Relaxed structures: YSc2InN4

Hydrostatic pressure was applied to YSc2InN4. The atoms and the lattice relaxed at each pressure.

YSc2InN4 (P4mm), at 2.5 GPa, relaxed in PBE (ABINIT):
{"group": "P4mm", "cell": {"a": 3.287, "c": 9.337}, "sites": [["In", "1a", 0, 0, 0.5122], ["N", "1a", 0, 0, 0.2319], ["N", "1a", 0, 0, 0.7577], ["N", "1b", 0.5, 0.5, 0.5089], ["N", "1b", 0.5, 0.5, 0.9886], ["Sc", "1a", 0, 0, 0.9935], ["Sc", "1b", 0.5, 0.5, 0.7579], ["Y", "1b", 0.5, 0.5, 0.2492]]}

YSc2InN4 (P4mm), at 5 GPa, relaxed in PBE (ABINIT):
{"group": "P4mm", "cell": {"a": 3.274, "c": 9.288}, "sites": [["In", "1a", 0, 0, 0.5114], ["N", "1a", 0, 0, 0.2327], ["N", "1a", 0, 0, 0.7575], ["N", "1b", 0.5, 0.5, 0.509], ["N", "1b", 0.5, 0.5, 0.989], ["Sc", "1a", 0, 0, 0.9936], ["Sc", "1b", 0.5, 0.5, 0.7574], ["Y", "1b", 0.5, 0.5, 0.2494]]}

YSc2InN4 (P4mm), at 7.5 GPa, relaxed in PBE (ABINIT):
{"group": "P4mm", "cell": {"a": 3.261, "c": 9.244}, "sites": [["In", "1a", 0, 0, 0.5108], ["N", "1a", 0, 0, 0.2332], ["N", "1a", 0, 0, 0.7573], ["N", "1b", 0.5, 0.5, 0.509], ["N", "1b", 0.5, 0.5, 0.9893], ["Sc", "1a", 0, 0, 0.9936], ["Sc", "1b", 0.5, 0.5, 0.757], ["Y", "1b", 0.5, 0.5, 0.2497]]}
